Relaxed structures: Ta2WSe4Te2

In Ta2WSe4Te2, one Se atom in 16 (site 2 of 4) was replaced by As or I. All runs used one cell of 36 atoms, in which the atoms and the lattice relaxed.

As substituting for Se (site 2 of 4) in Ta2WSe4Te2 (P3m1), 1 in 16, relaxed in r2SCAN+rVV10:
{"group": "P3m1", "cell": {"a": 6.953, "c": 20.705}, "sites": [["As", "1b", "1/3", "2/3", 0.6014], ["Se", "1a", 0, 0, 0.0785], ["Se", "1a", 0, 0, 0.9181], ["Se", "1b", "1/3", "2/3", 0.7668], ["Se", "3d", 0.3341, 0.1671, 0.6046], ["Se", "3d", 0.3347, 0.1674, 0.7629], ["Se", "3d", 0.5001, 0.0002, 0.0781], ["Se", "3d", 0.5002, 0.0004, 0.9185], ["Ta", "1a", 0, 0, 0.6842], ["Ta", "1b", "1/3", "2/3", 0.9981], ["Ta", "3d", 0.0131, 0.5066, 0.6829], ["Ta", "3d", 0.3319, 0.1659, 0.9982], ["Te", "1a", 0, 0, 0.2687], ["Te", "1a", 0, 0, 0.4448], ["Te", "3d", 0.0001, 0.5, 0.2685], ["Te", "3d", 0.0003, 0.5002, 0.4451], ["W", "1b", "1/3", "2/3", 0.3568], ["W", "3d", 0.3339, 0.167, 0.3567]]}

As substituting for Se (site 2 of 4) in Ta2WSe4Te2 (P3m1), 1 in 16, relaxed in rVV10:
{"group": "P3m1", "cell": {"a": 7.051, "c": 20.678}, "sites": [["As", "1b", "1/3", "2/3", 0.6001], ["Se", "1a", 0, 0, 0.0809], ["Se", "1a", 0, 0, 0.9178], ["Se", "1b", "1/3", "2/3", 0.7685], ["Se", "3d", 0, 0.5, 0.0808], ["Se", "3d", 0.3341, 0.1671, 0.6034], ["Se", "3d", 0.3346, 0.1673, 0.7649], ["Se", "3d", 0.5001, 0.0002, 0.9179], ["Ta", "1a", 0, 0, 0.6847], ["Ta", "1b", "1/3", "2/3", 0.9992], ["Ta", "3d", 0.0121, 0.506, 0.6833], ["Ta", "3d", 0.3331, 0.1665, 0.9993], ["Te", "1a", 0, 0, 0.2653], ["Te", "1a", 0, 0, 0.4454], ["Te", "3d", 0.0004, 0.5002, 0.4455], ["Te", "3d", 0.5, 0.0001, 0.2653], ["W", "1b", "1/3", "2/3", 0.3553], ["W", "3d", 0.3334, 0.1667, 0.3553]]}

I substituting for Se (site 2 of 4) in Ta2WSe4Te2 (P3m1), 1 in 16, relaxed in r2SCAN+rVV10:
{"group": "P3m1", "cell": {"a": 6.972, "c": 20.885}, "sites": [["I", "1b", "1/3", "2/3", 0.599], ["Se", "1a", 0, 0, 0.0743], ["Se", "1a", 0, 0, 0.9224], ["Se", "1b", "1/3", "2/3", 0.7596], ["Se", "3d", 0.003, 0.5015, 0.0784], ["Se", "3d", 0.0036, 0.5018, 0.9186], ["Se", "3d", 0.3292, 0.1646, 0.769], ["Se", "3d", 0.3302, 0.1651, 0.6079], ["Ta", "1a", 0, 0, 0.6888], ["Ta", "1b", "1/3", "2/3", 0.9986], ["Ta", "3d", 0.3485, 0.1743, 0.9984], ["Ta", "3d", 0.5129, 0.0257, 0.6888], ["Te", "1a", 0, 0, 0.2655], ["Te", "1a", 0, 0, 0.4409], ["Te", "3d", 0.0001, 0.5001, 0.2661], ["Te", "3d", 0.5006, 0.0012, 0.4402], ["W", "1b", "1/3", "2/3", 0.3534], ["W", "3d", 0.3319, 0.1659, 0.3531]]}

I substituting for Se (site 2 of 4) in Ta2WSe4Te2 (P3m1), 1 in 16, relaxed in rVV10:
{"group": "P3m1", "cell": {"a": 7.07, "c": 20.849}, "sites": [["I", "1b", "1/3", "2/3", 0.5977], ["Se", "1a", 0, 0, 0.0772], ["Se", "1a", 0, 0, 0.9221], ["Se", "1b", "1/3", "2/3", 0.7609], ["Se", "3d", 0.0027, 0.5013, 0.0813], ["Se", "3d", 0.0033, 0.5016, 0.9183], ["Se", "3d", 0.3288, 0.1644, 0.7708], ["Se", "3d", 0.3302, 0.1651, 0.6062], ["Ta", "1a", 0, 0, 0.6888], ["Ta", "1b", "1/3", "2/3", 0], ["Ta", "3d", 0.3477, 0.1739, 0.9998], ["Ta", "3d", 0.5134, 0.0268, 0.689], ["Te", "1a", 0, 0, 0.262], ["Te", "1a", 0, 0, 0.4416], ["Te", "3d", 0.0001, 0.5001, 0.263], ["Te", "3d", 0.5007, 0.0015, 0.4406], ["W", "1b", "1/3", "2/3", 0.352], ["W", "3d", 0.3313, 0.1657, 0.3517]]}
